Relaxed structures: Ni2GeSi

In Ni2GeSi, every Ni atom was replaced by Ti or Pt. Each began in the structure of Ni2GeSi, and the atoms and the lattice relaxed within its symmetry.

Ni2GeSi (Pmn21), relaxed in r2SCAN (our DFT code):
{"group": "Pmn2_1", "cell": {"a": 3.392, "b": 5.229, "c": 5.677}, "sites": [["Ge", "2a", 0, 0.5646, 0.7283], ["Ni", "2a", 0, 0.232, 0.002], ["Ni", "2a", 0, 0.7549, 0.1219], ["Si", "2a", 0, 0.0653, 0.3976]]}

Ni2GeSi (Pmn21), relaxed in AM05 (VASP):
{"group": "Pmn2_1", "cell": {"a": 3.397, "b": 5.217, "c": 5.586}, "sites": [["Ge", "2a", 0, 0.5665, 0.7243], ["Ni", "2a", 0, 0.2294, 0.9985], ["Ni", "2a", 0, 0.752, 0.1255], ["Si", "2a", 0, 0.0674, 0.4015]]}

Ni2GeSi (Pmn21), relaxed in MS0 (VASP):
{"group": "Pmn2_1", "cell": {"a": 3.426, "b": 5.182, "c": 5.563}, "sites": [["Ge", "2a", 0, 0.5661, 0.7219], ["Ni", "2a", 0, 0.2315, 0.9997], ["Ni", "2a", 0, 0.7513, 0.1242], ["Si", "2a", 0, 0.0649, 0.404]]}

Ni2GeSi (Pmn21), relaxed in SCAN (VASP):
{"group": "Pmn2_1", "cell": {"a": 3.404, "b": 5.181, "c": 5.612}, "sites": [["Ge", "2a", 0, 0.5637, 0.7249], ["Ni", "2a", 0, 0.2319, 0.0017], ["Ni", "2a", 0, 0.7542, 0.1211], ["Si", "2a", 0, 0.0626, 0.402]]}

Ti2GeSi (Amm2), relaxed in PBEsol (our DFT code):
{"group": "Amm2", "cell": {"a": 6.467, "b": 3.474, "c": 6.02}, "sites": [["Ge", "2b", 0.5, 0, 0.2708], ["Si", "2a", 0, 0, 0.6043], ["Ti", "4c", 0.2446, 0, 0.9375]]}

Ti2GeSi (started in Amm2), relaxed in AM05 (VASP):
{"group": "P-6m2", "cell": {"a": 3.457, "c": 6.5}, "sites": [["Ge", "1b", 0, 0, 0.5], ["Si", "1c", "1/3", "2/3", 0], ["Ti", "2i", "2/3", "1/3", 0.2444]]}

Ti2GeSi (Amm2), relaxed in SCAN (VASP):
{"group": "Amm2", "cell": {"a": 6.419, "b": 3.515, "c": 6.099}, "sites": [["Ge", "2b", 0.5, 0, 0.2706], ["Si", "2a", 0, 0, 0.6045], ["Ti", "4c", 0.2453, 0, 0.9375]]}

Pt2GeSi (Pmn21), relaxed in AM05 (VASP):
{"group": "Pmn2_1", "cell": {"a": 3.627, "b": 5.688, "c": 5.976}, "sites": [["Ge", "2a", 0, 0.5671, 0.7272], ["Pt", "2a", 0, 0.2384, 0.0031], ["Pt", "2a", 0, 0.7598, 0.1209], ["Si", "2a", 0, 0.0689, 0.3985]]}

Pt2GeSi (Pmn21), relaxed in MS0 (VASP):
{"group": "Pmn2_1", "cell": {"a": 3.637, "b": 5.661, "c": 5.956}, "sites": [["Ge", "2a", 0, 0.5685, 0.7271], ["Pt", "2a", 0, 0.2406, 0.0027], ["Pt", "2a", 0, 0.7603, 0.1205], ["Si", "2a", 0, 0.0676, 0.3995]]}

Pt2GeSi (Pmn21), relaxed in SCAN (VASP):
{"group": "Pmn2_1", "cell": {"a": 3.619, "b": 5.685, "c": 5.943}, "sites": [["Ge", "2a", 0, 0.5647, 0.7277], ["Pt", "2a", 0, 0.2411, 0.0053], ["Pt", "2a", 0, 0.7637, 0.1183], ["Si", "2a", 0, 0.0663, 0.3984]]}

Pt2GeSi (Pmn21), held on the lattice of Ni2GeSi, relaxed in r2SCAN (our DFT code):
{"group": "Pmn2_1", "cell": {"a": 3.389, "b": 5.233, "c": 5.677}, "sites": [["Ge", "2a", 0, 0.5819, 0.7304], ["Pt", "2a", 0, 0.2288, 0.996], ["Pt", "2a", 0, 0.7441, 0.128], ["Si", "2a", 0, 0.0814, 0.3954]]}

Pt2GeSi (Pmn21), held on the lattice of Ni2GeSi, relaxed in PBEsol (our DFT code):
{"group": "Pmn2_1", "cell": {"a": 3.395, "b": 5.228, "c": 5.611}, "sites": [["Ge", "2a", 0, 0.5825, 0.7278], ["Pt", "2a", 0, 0.2262, 0.9948], ["Pt", "2a", 0, 0.7417, 0.1294], ["Si", "2a", 0, 0.0827, 0.3978]]}

Pt2GeSi (Pmn21), held on the lattice of Ni2GeSi, relaxed in AM05 (VASP):
{"group": "Pmn2_1", "cell": {"a": 3.398, "b": 5.216, "c": 5.585}, "sites": [["Ge", "2a", 0, 0.5833, 0.727], ["Pt", "2a", 0, 0.2255, 0.9943], ["Pt", "2a", 0, 0.741, 0.1299], ["Si", "2a", 0, 0.0834, 0.3986]]}

Pt2GeSi (Pmn21), held on the lattice of Ni2GeSi, relaxed in SCAN (VASP):
{"group": "Pmn2_1", "cell": {"a": 3.404, "b": 5.18, "c": 5.613}, "sites": [["Ge", "2a", 0, 0.5808, 0.7272], ["Pt", "2a", 0, 0.2286, 0.9959], ["Pt", "2a", 0, 0.7436, 0.1279], ["Si", "2a", 0, 0.0797, 0.3988]]}
